Relaxed structures: Cd5S2Se3

In Cd5S2Se3, every Cd atom was replaced by Zn or Hg. Each began in the structure of Cd5S2Se3, and the atoms and the lattice relaxed within its symmetry.

Cd5S2Se3 (R3m), relaxed in r2SCAN (our DFT code):
{"group": "R3m", "cell": {"a": 4.263, "c": 52.274}, "sites": [["Cd", "3a", 0, 0, 0.2032], ["Cd", "3a", 0, 0, 0.3989], ["Cd", "3a", 0, 0, 0.6], ["Cd", "3a", 0, 0, 0.801], ["Cd", "3a", 0, 0, 0.9968], ["S", "3a", 0, 0, 0.5512], ["S", "3a", 0, 0, 0.9481], ["Se", "3a", 0, 0, 0.1524], ["Se", "3a", 0, 0, 0.3482], ["Se", "3a", 0, 0, 0.7503]]}

Cd5S2Se3 (R3m), relaxed in PBEsol (our DFT code):
{"group": "R3m", "cell": {"a": 4.225, "c": 51.824}, "sites": [["Cd", "3a", 0, 0, 0.2033], ["Cd", "3a", 0, 0, 0.3989], ["Cd", "3a", 0, 0, 0.6], ["Cd", "3a", 0, 0, 0.801], ["Cd", "3a", 0, 0, 0.9967], ["S", "3a", 0, 0, 0.5512], ["S", "3a", 0, 0, 0.948], ["Se", "3a", 0, 0, 0.1524], ["Se", "3a", 0, 0, 0.3482], ["Se", "3a", 0, 0, 0.7503]]}

Cd5S2Se3 (R3m), relaxed in BLYP+D3 (SIESTA):
{"group": "R3m", "cell": {"a": 4.242, "c": 52.145}, "sites": [["Cd", "3a", 0, 0, 0.2031], ["Cd", "3a", 0, 0, 0.3988], ["Cd", "3a", 0, 0, 0.6001], ["Cd", "3a", 0, 0, 0.8008], ["Cd", "3a", 0, 0, 0.9968], ["S", "3a", 0, 0, 0.5512], ["S", "3a", 0, 0, 0.9481], ["Se", "3a", 0, 0, 0.1524], ["Se", "3a", 0, 0, 0.3483], ["Se", "3a", 0, 0, 0.7503]]}

Zn5S2Se3 (R3m), relaxed in r2SCAN (our DFT code):
{"group": "R3m", "cell": {"a": 3.928, "c": 48.134}, "sites": [["S", "3a", 0, 0, 0.0518], ["S", "3a", 0, 0, 0.4486], ["Se", "3a", 0, 0, 0.2498], ["Se", "3a", 0, 0, 0.6519], ["Se", "3a", 0, 0, 0.8477], ["Zn", "3a", 0, 0, 0.0033], ["Zn", "3a", 0, 0, 0.199], ["Zn", "3a", 0, 0, 0.4], ["Zn", "3a", 0, 0, 0.6011], ["Zn", "3a", 0, 0, 0.7967]]}

Zn5S2Se3 (R3m), relaxed in PBEsol (our DFT code):
{"group": "R3m", "cell": {"a": 3.905, "c": 47.862}, "sites": [["S", "3a", 0, 0, 0.0518], ["S", "3a", 0, 0, 0.4486], ["Se", "3a", 0, 0, 0.2498], ["Se", "3a", 0, 0, 0.652], ["Se", "3a", 0, 0, 0.8476], ["Zn", "3a", 0, 0, 0.0034], ["Zn", "3a", 0, 0, 0.199], ["Zn", "3a", 0, 0, 0.4], ["Zn", "3a", 0, 0, 0.6012], ["Zn", "3a", 0, 0, 0.7966]]}

Zn5S2Se3 (R3m), relaxed in BLYP+D3 (SIESTA):
{"group": "R3m", "cell": {"a": 3.921, "c": 48.232}, "sites": [["S", "3a", 0, 0, 0.0519], ["S", "3a", 0, 0, 0.4485], ["Se", "3a", 0, 0, 0.2497], ["Se", "3a", 0, 0, 0.652], ["Se", "3a", 0, 0, 0.8474], ["Zn", "3a", 0, 0, 0.0037], ["Zn", "3a", 0, 0, 0.1991], ["Zn", "3a", 0, 0, 0.3999], ["Zn", "3a", 0, 0, 0.6013], ["Zn", "3a", 0, 0, 0.7965]]}

Hg5S2Se3 (R3m), relaxed in PBEsol (our DFT code):
{"group": "R3m", "cell": {"a": 4.261, "c": 52.288}, "sites": [["Hg", "3a", 0, 0, 0.0034], ["Hg", "3a", 0, 0, 0.1991], ["Hg", "3a", 0, 0, 0.3999], ["Hg", "3a", 0, 0, 0.6012], ["Hg", "3a", 0, 0, 0.7967], ["S", "3a", 0, 0, 0.0519], ["S", "3a", 0, 0, 0.4488], ["Se", "3a", 0, 0, 0.2496], ["Se", "3a", 0, 0, 0.6517], ["Se", "3a", 0, 0, 0.8476]]}

Hg5S2Se3 (R3m), relaxed in BLYP+D3 (SIESTA):
{"group": "R3m", "cell": {"a": 4.263, "c": 52.263}, "sites": [["Hg", "3a", 0, 0, 0.2036], ["Hg", "3a", 0, 0, 0.3987], ["Hg", "3a", 0, 0, 0.6002], ["Hg", "3a", 0, 0, 0.8009], ["Hg", "3a", 0, 0, 0.9965], ["S", "3a", 0, 0, 0.5511], ["S", "3a", 0, 0, 0.9479], ["Se", "3a", 0, 0, 0.1526], ["Se", "3a", 0, 0, 0.3482], ["Se", "3a", 0, 0, 0.7504]]}

Hg5S2Se3 (R3m), held on the lattice of Cd5S2Se3, relaxed in r2SCAN (our DFT code):
{"group": "R3m", "cell": {"a": 4.263, "c": 52.277}, "sites": [["Hg", "3a", 0, 0, 0.0034], ["Hg", "3a", 0, 0, 0.1991], ["Hg", "3a", 0, 0, 0.3999], ["Hg", "3a", 0, 0, 0.6012], ["Hg", "3a", 0, 0, 0.7967], ["S", "3a", 0, 0, 0.052], ["S", "3a", 0, 0, 0.4488], ["Se", "3a", 0, 0, 0.2496], ["Se", "3a", 0, 0, 0.6518], ["Se", "3a", 0, 0, 0.8476]]}

Hg5S2Se3 (R3m), held on the lattice of Cd5S2Se3, relaxed in PBEsol (our DFT code):
{"group": "R3m", "cell": {"a": 4.225, "c": 51.824}, "sites": [["Hg", "3a", 0, 0, 0.2034], ["Hg", "3a", 0, 0, 0.3987], ["Hg", "3a", 0, 0, 0.6001], ["Hg", "3a", 0, 0, 0.8009], ["Hg", "3a", 0, 0, 0.9966], ["S", "3a", 0, 0, 0.5512], ["S", "3a", 0, 0, 0.948], ["Se", "3a", 0, 0, 0.1525], ["Se", "3a", 0, 0, 0.3482], ["Se", "3a", 0, 0, 0.7504]]}

Hg5S2Se3 (R3m), held on the lattice of Cd5S2Se3, relaxed in BLYP+D3 (SIESTA):
{"group": "R3m", "cell": {"a": 4.242, "c": 52.142}, "sites": [["Hg", "3a", 0, 0, 0.2036], ["Hg", "3a", 0, 0, 0.3986], ["Hg", "3a", 0, 0, 0.6002], ["Hg", "3a", 0, 0, 0.8009], ["Hg", "3a", 0, 0, 0.9964], ["S", "3a", 0, 0, 0.5512], ["S", "3a", 0, 0, 0.9479], ["Se", "3a", 0, 0, 0.1527], ["Se", "3a", 0, 0, 0.3482], ["Se", "3a", 0, 0, 0.7505]]}
